Relaxed structures: CuAl3

In CuAl3, one Al atom in 24 (site 1 of 2) was replaced by Ga, Cd or Hg. All runs used one cell of 32 atoms, in which the atoms and the lattice relaxed.

CuAl3 (I4/mmm), relaxed in r2SCAN:
{"group": "I4/mmm", "cell": {"a": 3.887, "c": 7.789}, "sites": [["Al", "2a", 0, 0, 0], ["Al", "4d", 0, 0.5, 0.25], ["Cu", "2b", 0, 0, 0.5]]}

CuAl3 (I4/mmm), relaxed in r2SCAN+SOC:
{"group": "I4/mmm", "cell": {"a": 3.887, "c": 7.792}, "sites": [["Al", "2a", 0, 0, 0], ["Al", "4d", 0, 0.5, 0.25], ["Cu", "2b", 0, 0, 0.5]]}

CuAl3 (I4/mmm), relaxed in HSE06:
{"group": "I4/mmm", "cell": {"a": 3.922, "c": 7.875}, "sites": [["Al", "2a", 0, 0, 0], ["Al", "4d", 0, 0.5, 0.25], ["Cu", "2b", 0, 0, 0.5]]}

Ga substituting for Al (site 1 of 2) in CuAl3 (I4/mmm), 1 in 24, relaxed in r2SCAN:
{"group": "P4/mmm", "cell": {"a": 7.783, "c": 7.773}, "sites": [["Al", "1c", 0.5, 0.5, 0], ["Al", "2f", 0, 0.5, 0], ["Al", "4k", 0.2488, 0.2488, 0.5], ["Al", "8s", 0, 0.2502, 0.2486], ["Al", "8t", 0.25, 0.5, 0.2513], ["Cu", "1b", 0, 0, 0.5], ["Cu", "1d", 0.5, 0.5, 0.5], ["Cu", "2e", 0, 0.5, 0.5], ["Cu", "4j", 0.2554, 0.2554, 0], ["Ga", "1a", 0, 0, 0]]}

Ga substituting for Al (site 1 of 2) in CuAl3 (I4/mmm), 1 in 24, relaxed in PBEsol:
{"group": "P4/mmm", "cell": {"a": 7.789, "c": 7.778}, "sites": [["Al", "1c", 0.5, 0.5, 0], ["Al", "2f", 0, 0.5, 0], ["Al", "4k", 0.2486, 0.2486, 0.5], ["Al", "8s", 0, 0.2501, 0.2482], ["Al", "8t", 0.25, 0.5, 0.2515], ["Cu", "1b", 0, 0, 0.5], ["Cu", "1d", 0.5, 0.5, 0.5], ["Cu", "2e", 0, 0.5, 0.5], ["Cu", "4j", 0.2553, 0.2553, 0], ["Ga", "1a", 0, 0, 0]]}

Ga substituting for Al (site 1 of 2) in CuAl3 (I4/mmm), 1 in 24, relaxed in r2SCAN+SOC:
{"group": "P4/mmm", "cell": {"a": 7.781, "c": 7.776}, "sites": [["Al", "1c", 0.5, 0.5, 0], ["Al", "2f", 0, 0.5, 0], ["Al", "4k", 0.2488, 0.2488, 0.5], ["Al", "8s", 0, 0.2502, 0.2485], ["Al", "8t", 0.25, 0.5, 0.2514], ["Cu", "1b", 0, 0, 0.5], ["Cu", "1d", 0.5, 0.5, 0.5], ["Cu", "2e", 0, 0.5, 0.5], ["Cu", "4j", 0.2554, 0.2554, 0], ["Ga", "1a", 0, 0, 0]]}

Ga substituting for Al (site 1 of 2) in CuAl3 (I4/mmm), 1 in 24, relaxed in HSE06:
{"group": "P4/mmm", "cell": {"a": 7.853, "c": 7.863}, "sites": [["Al", "1c", 0.5, 0.5, 0], ["Al", "2f", 0, 0.5, 0], ["Al", "4k", 0.2492, 0.2492, 0.5], ["Al", "8s", 0, 0.2504, 0.2491], ["Al", "8t", 0.25, 0.5, 0.2511], ["Cu", "1b", 0, 0, 0.5], ["Cu", "1d", 0.5, 0.5, 0.5], ["Cu", "2e", 0, 0.5, 0.5], ["Cu", "4j", 0.2551, 0.2551, 0], ["Ga", "1a", 0, 0, 0]]}

Cd substituting for Al (site 1 of 2) in CuAl3 (I4/mmm), 1 in 24, relaxed in r2SCAN:
{"group": "P4/mmm", "cell": {"a": 7.805, "c": 7.827}, "sites": [["Al", "1c", 0.5, 0.5, 0], ["Al", "2f", 0, 0.5, 0], ["Al", "4k", 0.2513, 0.2513, 0.5], ["Al", "8s", 0, 0.2531, 0.2546], ["Al", "8t", 0.2501, 0.5, 0.2489], ["Cd", "1a", 0, 0, 0], ["Cu", "1b", 0, 0, 0.5], ["Cu", "1d", 0.5, 0.5, 0.5], ["Cu", "2e", 0, 0.5, 0.5], ["Cu", "4j", 0.257, 0.257, 0]]}

Cd substituting for Al (site 1 of 2) in CuAl3 (I4/mmm), 1 in 24, relaxed in PBEsol:
{"group": "P4/mmm", "cell": {"a": 7.811, "c": 7.823}, "sites": [["Al", "1c", 0.5, 0.5, 0], ["Al", "2f", 0, 0.5, 0], ["Al", "4k", 0.251, 0.251, 0.5], ["Al", "8s", 0, 0.2528, 0.2538], ["Al", "8t", 0.2501, 0.5, 0.249], ["Cd", "1a", 0, 0, 0], ["Cu", "1b", 0, 0, 0.5], ["Cu", "1d", 0.5, 0.5, 0.5], ["Cu", "2e", 0, 0.5, 0.5], ["Cu", "4j", 0.2566, 0.2566, 0]]}

Cd substituting for Al (site 1 of 2) in CuAl3 (I4/mmm), 1 in 24, relaxed in r2SCAN+SOC:
{"group": "P4/mmm", "cell": {"a": 7.805, "c": 7.827}, "sites": [["Al", "1c", 0.5, 0.5, 0], ["Al", "2f", 0, 0.5, 0], ["Al", "4k", 0.2513, 0.2513, 0.5], ["Al", "8s", 0, 0.2531, 0.2545], ["Al", "8t", 0.2501, 0.5, 0.2489], ["Cd", "1a", 0, 0, 0], ["Cu", "1b", 0, 0, 0.5], ["Cu", "1d", 0.5, 0.5, 0.5], ["Cu", "2e", 0, 0.5, 0.5], ["Cu", "4j", 0.2569, 0.2569, 0]]}

Cd substituting for Al (site 1 of 2) in CuAl3 (I4/mmm), 1 in 24, relaxed in HSE06:
{"group": "P4/mmm", "cell": {"a": 7.871, "c": 7.927}, "sites": [["Al", "1c", 0.5, 0.5, 0], ["Al", "2f", 0, 0.5, 0], ["Al", "4k", 0.2512, 0.2512, 0.5], ["Al", "8s", 0, 0.2533, 0.255], ["Al", "8t", 0.2497, 0.5, 0.2487], ["Cd", "1a", 0, 0, 0], ["Cu", "1b", 0, 0, 0.5], ["Cu", "1d", 0.5, 0.5, 0.5], ["Cu", "2e", 0, 0.5, 0.5], ["Cu", "4j", 0.2564, 0.2564, 0]]}

Hg substituting for Al (site 1 of 2) in CuAl3 (I4/mmm), 1 in 24, relaxed in r2SCAN:
{"group": "P4/mmm", "cell": {"a": 7.813, "c": 7.814}, "sites": [["Al", "1c", 0.5, 0.5, 0], ["Al", "2f", 0, 0.5, 0], ["Al", "4k", 0.2503, 0.2503, 0.5], ["Al", "8s", 0, 0.2533, 0.2537], ["Al", "8t", 0.2501, 0.5, 0.2499], ["Cu", "1b", 0, 0, 0.5], ["Cu", "1d", 0.5, 0.5, 0.5], ["Cu", "2e", 0, 0.5, 0.5], ["Cu", "4j", 0.2604, 0.2604, 0], ["Hg", "1a", 0, 0, 0]]}

Hg substituting for Al (site 1 of 2) in CuAl3 (I4/mmm), 1 in 24, relaxed in PBEsol:
{"group": "P4/mmm", "cell": {"a": 7.818, "c": 7.811}, "sites": [["Al", "1c", 0.5, 0.5, 0], ["Al", "2f", 0, 0.5, 0], ["Al", "4k", 0.25, 0.25, 0.5], ["Al", "8s", 0, 0.253, 0.2529], ["Al", "8t", 0.2501, 0.5, 0.25], ["Cu", "1b", 0, 0, 0.5], ["Cu", "1d", 0.5, 0.5, 0.5], ["Cu", "2e", 0, 0.5, 0.5], ["Cu", "4j", 0.26, 0.26, 0], ["Hg", "1a", 0, 0, 0]]}

Hg substituting for Al (site 1 of 2) in CuAl3 (I4/mmm), 1 in 24, relaxed in r2SCAN+SOC:
{"group": "P4/mmm", "cell": {"a": 7.812, "c": 7.808}, "sites": [["Al", "1c", 0.5, 0.5, 0], ["Al", "2f", 0, 0.5, 0], ["Al", "4k", 0.2499, 0.2499, 0.5], ["Al", "8s", 0, 0.253, 0.253], ["Al", "8t", 0.2501, 0.5, 0.2501], ["Cu", "1b", 0, 0, 0.5], ["Cu", "1d", 0.5, 0.5, 0.5], ["Cu", "2e", 0, 0.5, 0.5], ["Cu", "4j", 0.2603, 0.2603, 0], ["Hg", "1a", 0, 0, 0]]}

Hg substituting for Al (site 1 of 2) in CuAl3 (I4/mmm), 1 in 24, relaxed in HSE06:
{"group": "P4/mmm", "cell": {"a": 7.877, "c": 7.907}, "sites": [["Al", "1c", 0.5, 0.5, 0], ["Al", "2f", 0, 0.5, 0], ["Al", "4k", 0.25, 0.25, 0.5], ["Al", "8s", 0, 0.2533, 0.2536], ["Al", "8t", 0.2497, 0.5, 0.2496], ["Cu", "1b", 0, 0, 0.5], ["Cu", "1d", 0.5, 0.5, 0.5], ["Cu", "2e", 0, 0.5, 0.5], ["Cu", "4j", 0.2595, 0.2595, 0], ["Hg", "1a", 0, 0, 0]]}
